Relaxed structures: Ga5As2Sb3

In Ga5As2Sb3, one Sb atom in 9 (site 2 of 2) was replaced by Se or Sn. All runs used one cell of 30 atoms, in which the atoms and the lattice relaxed.

Ga5As2Sb3 (started in I-4m2), relaxed in optPBE-vdW (VASP):
{"group": "F222", "cell": {"a": 6.061, "b": 6.062, "c": 30.257}, "sites": [["As", "8h", 0.25, 0.25, 0.5458], ["Ga", "4b", 0, 0, 0.5], ["Ga", "8g", 0, 0, 0.0918], ["Ga", "8g", 0, 0, 0.3028], ["Sb", "4d", 0.25, 0.25, 0.75], ["Sb", "8h", 0.25, 0.25, 0.1446]]}

Ga5As2Sb3 (I-4m2), relaxed in r2SCAN+D3(BJ)-ATM (our DFT code):
{"group": "I-4m2", "cell": {"a": 4.192, "c": 29.577}, "sites": [["As", "4f", 0, 0.5, 0.0456], ["Ga", "2b", 0, 0, 0.5], ["Ga", "4e", 0, 0, 0.0915], ["Ga", "4e", 0, 0, 0.3029], ["Sb", "2c", 0, 0.5, 0.25], ["Sb", "4f", 0, 0.5, 0.6444]]}

Se substituting for Sb (site 2 of 2) in Ga5As2Sb3 (I-4m2), 1 in 9, relaxed in r2SCAN (our DFT code):
30
Lattice="4.205 4.2061 0 8.4075 -4.2035 0 -2.1025 -2.103 -14.8712" pbc="T T T"
Ga 8.399 -4.208 -14.87
Ga 4.212 0.005 -14.87
As 6.299 -4.2 -13.52
As 2.102 0 -13.52
As 6.312 -0.003 -13.52
Ga 2.104 -2.108 -12.158
Ga 6.306 -2.101 -12.156
Ga 10.508 -2.095 -12.158
Sb 0 -2.103 -10.577
Sb 4.205 -2.112 -10.574
Sb 8.406 -2.091 -10.574
Ga 0.011 0.01 -9.016
Ga 4.193 -0.009 -9.016
Ga 8.408 0.002 -8.987
Sb 6.33 -4.21 -7.425
Sb 2.102 0 -7.405
Sb 6.282 0.007 -7.425
Ga 6.306 -2.101 -5.876
Ga 2.055 -2.105 -5.838
Ga 2.149 2.106 -5.838
Sb 4.187 -2.083 -4.299
Sb 8.425 -2.12 -4.299
Se 4.205 2.103 -4.268
Ga -0.005 -0.026 -2.722
Ga 4.21 0.027 -2.722
Ga 8.408 0.002 -2.718
As 2.102 0 -1.384
As 6.31 0.021 -1.374
As 10.507 -0.018 -1.374
Ga 6.306 -2.101 -0.018

Se substituting for Sb (site 2 of 2) in Ga5As2Sb3 (I-4m2), 1 in 9, relaxed in PBEsol (our DFT code) (doubtful: it relaxed to a cell whose proportions differ from the given one's by over 8%):
30
Lattice="4.1929 4.195 0 8.3827 -4.192 0 -2.0964 -2.0975 -14.8274" pbc="T T T"
Ga 8.375 -4.198 -14.825
Ga 4.2 0.007 -14.825
As 6.28 -4.188 -13.481
As 2.096 0 -13.478
As 6.295 -0.003 -13.481
Ga 2.098 -2.104 -12.123
Ga 6.287 -2.096 -12.122
Ga 10.476 -2.087 -12.123
Sb 0 -2.097 -10.545
Sb 4.194 -2.108 -10.543
Sb 8.381 -2.083 -10.543
Ga 0.014 0.011 -8.99
Ga 4.178 -0.01 -8.99
Ga 8.384 0.002 -8.957
Sb 6.314 -4.2 -7.404
Sb 2.096 0 -7.381
Sb 6.261 0.009 -7.404
Ga 6.287 -2.096 -5.862
Ga 2.044 -2.1 -5.816
Ga 2.148 2.101 -5.816
Sb 4.176 -2.08 -4.287
Sb 8.399 -2.111 -4.287
Se 4.192 2.098 -4.257
Ga -0.006 -0.029 -2.719
Ga 4.198 0.03 -2.719
Ga 8.384 0.002 -2.707
As 2.096 0 -1.381
As 6.29 0.022 -1.369
As 10.477 -0.018 -1.369
Ga 6.287 -2.096 -0.021

Se substituting for Sb (site 2 of 2) in Ga5As2Sb3 (I-4m2), 1 in 9, relaxed in optPBE-vdW (VASP):
30
Lattice="4.2799 4.2827 0 8.5569 -4.2798 0 -2.14 -2.1413 -15.1465" pbc="T T T"
Ga 8.548 -4.286 -15.142
Ga 4.288 0.008 -15.142
As 6.41 -4.276 -13.766
As 2.139 0 -13.763
As 6.426 -0.003 -13.766
Ga 2.142 -2.147 -12.374
Ga 6.418 -2.139 -12.374
Ga 10.693 -2.132 -12.374
Sb 4.281 -2.152 -10.766
Sb 0 -2.141 -10.767
Sb 8.555 -2.127 -10.766
Ga 0.013 0.012 -9.183
Ga 4.266 -0.011 -9.183
Ga 8.558 0.002 -9.15
Sb 6.445 -4.285 -7.566
Sb 6.391 0.007 -7.566
Sb 2.139 0 -7.544
Ga 6.418 -2.139 -5.993
Ga 2.098 -2.145 -5.948
Ga 2.181 2.146 -5.948
Sb 8.569 -2.152 -4.382
Sb 4.267 -2.126 -4.382
Se 4.279 2.142 -4.359
Ga -0.007 -0.022 -2.781
Ga 4.285 0.023 -2.781
Ga 8.558 0.002 -2.77
As 2.139 0 -1.412
As 6.423 0.025 -1.401
As 10.693 -0.021 -1.401
Ga 6.418 -2.139 -0.02

Sn substituting for Sb (site 2 of 2) in Ga5As2Sb3 (I-4m2), 1 in 9, relaxed in r2SCAN (our DFT code):
30
Lattice="4.2008 4.1954 0 8.3921 -4.1859 0 -2.1004 -2.0977 -14.9571" pbc="T T T"
Ga 4.194 -4.189 -14.95
As 6.295 -4.191 -13.587
As 2.099 0.002 -13.592
As 6.294 0.008 -13.587
Ga 2.093 -2.089 -12.227
Ga 6.295 -2.091 -12.228
Ga 2.105 2.092 -12.227
Sb -0.002 -2.096 -10.638
Sb 4.195 -2.087 -10.643
Sb 8.395 -2.096 -10.643
Ga 8.385 -4.189 -9.062
Ga 4.204 0.006 -9.062
Ga 8.395 0.006 -9.081
Sb 6.279 -4.195 -7.477
Sb 2.099 0.002 -7.487
Sb 6.31 0.012 -7.477
Ga 2.067 -2.086 -5.886
Ga 6.295 -2.091 -5.89
Ga 2.13 2.09 -5.886
Sb 4.189 -2.083 -4.322
Sb 8.401 -2.1 -4.322
Sn 4.199 2.099 -4.324
Ga 0.005 -0.039 -2.733
Ga 4.193 0.042 -2.733
Ga 8.395 0.006 -2.731
As 2.099 0.002 -1.355
As 6.296 -0.004 -1.363
As 10.494 0.017 -1.363
Ga 2.101 2.099 -0.002
Ga 6.298 2.1 -0.002

Sn substituting for Sb (site 2 of 2) in Ga5As2Sb3 (I-4m2), 1 in 9, relaxed in PBEsol (our DFT code) (doubtful: it relaxed to a cell whose proportions differ from the given one's by over 8%):
30
Lattice="4.1883 4.1838 0 8.3667 -4.1738 0 -2.0942 -2.0919 -14.9176" pbc="T T T"
Ga 4.182 -4.177 -14.91
As 6.277 -4.179 -13.551
As 2.093 0.002 -13.558
As 6.275 0.009 -13.551
Ga 2.085 -2.082 -12.195
Ga 6.276 -2.085 -12.197
Ga 2.1 2.086 -12.195
Sb -0.002 -2.09 -10.608
Sb 4.182 -2.08 -10.615
Sb 8.37 -2.091 -10.615
Ga 8.37 0.007 -9.059
Ga 8.358 -4.176 -9.036
Ga 4.194 0.006 -9.036
Sb 6.258 -4.183 -7.456
Sb 2.093 0.002 -7.467
Sb 6.294 0.013 -7.456
Ga 2.061 -2.08 -5.87
Ga 6.276 -2.085 -5.873
Ga 2.124 2.083 -5.87
Sb 4.176 -2.075 -4.31
Sb 8.376 -2.096 -4.31
Sn 4.187 2.094 -4.312
Ga 0.005 -0.038 -2.725
Ga 4.18 0.042 -2.725
Ga 8.37 0.007 -2.726
As 2.093 0.002 -1.354
As 6.277 -0.005 -1.362
As 10.463 0.018 -1.362
Ga 10.461 -2.08 -0.003
Ga 6.279 2.093 -0.003

Sn substituting for Sb (site 2 of 2) in Ga5As2Sb3 (I-4m2), 1 in 9, relaxed in optPBE-vdW (VASP):
30
Lattice="4.2761 4.2695 0 8.5483 -4.2656 0 -2.138 -2.1347 -15.2423" pbc="T T T"
Ga 4.274 -4.267 -15.234
As 6.413 -4.27 -13.842
As 2.137 0.001 -13.848
As 6.41 0.006 -13.842
Ga 2.131 -2.127 -12.453
Ga 6.412 -2.132 -12.455
Ga 2.144 2.129 -12.453
Sb -0.001 -2.134 -10.835
Sb 4.272 -2.126 -10.843
Sb 8.551 -2.138 -10.843
Ga 8.55 0.003 -9.255
Ga 8.542 -4.267 -9.233
Ga 4.281 0.003 -9.233
Sb 6.395 -4.274 -7.621
Sb 2.137 0.001 -7.628
Sb 6.428 0.01 -7.621
Ga 2.104 -2.127 -5.998
Ga 6.412 -2.132 -6.006
Ga 2.171 2.129 -5.998
Sb 4.267 -2.122 -4.409
Sb 8.556 -2.143 -4.409
Sn 4.275 2.135 -4.409
Ga 0.003 -0.041 -2.792
Ga 4.272 0.042 -2.792
Ga 8.55 0.003 -2.789
As 2.137 0.001 -1.387
As 6.412 -0.008 -1.392
As 10.687 0.013 -1.392
Ga 2.137 2.135 -0.001
Ga 6.414 2.135 -0.001

Sn substituting for Sb (site 2 of 2) in Ga5As2Sb3 (I-4m2), 1 in 9, relaxed in r2SCAN+D3(BJ)-ATM (our DFT code):
30
Lattice="4.1829 4.1784 0 8.3562 -4.1689 0 -2.0915 -2.0892 -14.8931" pbc="T T T"
Ga 4.177 -4.172 -14.886
As 6.269 -4.174 -13.53
As 2.09 0.002 -13.535
As 6.267 0.008 -13.53
Ga 2.084 -2.081 -12.176
Ga 6.268 -2.083 -12.178
Ga 2.096 2.084 -12.176
Sb -0.002 -2.088 -10.593
Sb 4.177 -2.078 -10.598
Sb 8.359 -2.087 -10.598
Ga 8.349 -4.172 -9.023
Ga 4.187 0.006 -9.023
Ga 8.359 0.006 -9.042
Sb 2.09 0.002 -7.454
Sb 6.252 -4.178 -7.445
Sb 6.284 0.013 -7.445
Ga 2.059 -2.077 -5.859
Ga 6.268 -2.083 -5.865
Ga 2.121 2.081 -5.859
Sb 4.171 -2.074 -4.302
Sb 8.365 -2.091 -4.302
Sn 4.181 2.091 -4.303
Ga 0.005 -0.038 -2.72
Ga 4.175 0.041 -2.72
Ga 8.359 0.006 -2.718
As 6.269 -0.005 -1.357
As 10.449 0.017 -1.357
As 2.09 0.002 -1.349
Ga 2.092 2.091 -0.003
Ga 6.271 2.091 -0.003

Sn substituting for Sb (site 2 of 2) in Ga5As2Sb3 (I-4m2), 1 in 9, relaxed in HSE06 (our DFT code):
30
Lattice="4.2047 4.2032 0 8.3988 -4.1926 0 -2.1023 -2.1016 -15.0172" pbc="T T T"
Ga 4.198 -4.196 -15.008
As 6.3 -4.198 -13.636
As 2.101 0.002 -13.642
As 6.3 0.009 -13.636
Ga 2.094 -2.093 -12.271
Ga 6.3 -2.095 -12.272
Ga 2.107 2.096 -12.271
Sb -0.002 -2.1 -10.676
Sb 4.198 -2.09 -10.682
Sb 8.402 -2.099 -10.682
Ga 8.391 -4.195 -9.1
Ga 4.209 0.006 -9.1
Ga 8.402 0.007 -9.12
Sb 6.283 -4.201 -7.508
Sb 2.101 0.002 -7.519
Sb 6.317 0.012 -7.508
Ga 2.071 -2.09 -5.918
Ga 6.3 -2.095 -5.92
Ga 2.13 2.093 -5.918
Sb 4.193 -2.086 -4.343
Sb 8.407 -2.103 -4.343
Sn 4.203 2.103 -4.345
Ga 0.005 -0.038 -2.743
Ga 4.196 0.041 -2.743
Ga 8.402 0.007 -2.746
As 2.101 0.002 -1.36
As 6.303 -0.004 -1.37
As 10.502 0.018 -1.37
Ga 10.501 -2.089 0.001
Ga 6.303 2.103 0.001
